HfZrIn2 (P4mm)

This crystal was modelled from HfZrCd2 (P4mm; itself made from HfCd by substitution) by replacing Cd by In.

Structure relaxed by PBE in the program ABINIT. Relaxed separately: the machine-learned potential PET-MAD-S 1.6, MS2 (VASP) and LDA (GPAW).

Computing times, on virtual CPUs of a shared server
Method | k-points | One run
PBE (ABINIT) | 12×12×4 | 1.7 min on 8 CPUs
LDA (GPAW) | 12×12×4 | not given
MS2 (VASP) | 12×12×4 | not given
PET-MAD-S 1.6 | n/a | under 1 s on 1 CPU
One run is the wall time to compute the 4-atom cell from scratch, at fixed geometry with those k-points, plus any analysis of its bands, orbitals and charges, which differs between methods.

A machine-learned potential finds that this structure, once disturbed, distorts and gains at least 59 meV per atom. The density of states is a broadened average over interpolated bands, and can be 20% or more from the value at the Fermi level itself. The Fermi velocity is from interpolated bands, which at times puts it 10 to 20% too low.

{"space_group": "P4mm (No. 99)", "abc_angstrom": [3.177, 3.177, 9.271], "angles": [90, 90, 90], "sites": [["Zr", "1a", 0, 0, 0.8847], ["In", "1a", 0, 0, 0.3667], ["In", "1b", 0.5, 0.5, 0.6307], ["Hf", "1b", 0.5, 0.5, 0.1179]]}

Formation energy (eV/atom): PBE gives −0.070, PET-MAD-S 1.6 gives −0.157, MS2 gives −0.125, LDA gives −0.131
Volume per atom (Å³): PBE gives 23.39, PET-MAD-S 1.6 gives 22.59, MS2 gives 22.32, LDA gives 21.39
Density of states at E_F (states/eV per atom): PBE gives 0.75, MS2 gives 0.71, LDA gives 0.70
Highest phonon at Γ (cm⁻¹): PET-MAD-S 1.6 gives 160
Mean Fermi velocity (10⁵ m/s): PBE gives 3.7, MS2 gives 3.9, LDA gives 3.9

It has no band gap in PBE, and the states at the Fermi level are mainly Zr d and Hf d. With 16×16×6 k-points in place of 12×12×4, PBE gives a mean Fermi velocity of 4.0 × 10⁵ m/s.

At 0 K, PBE in the program VASP finds no imaginary vibration at the zone centre, though local-orbital PBE in the program CP2K finds it unstable against strain.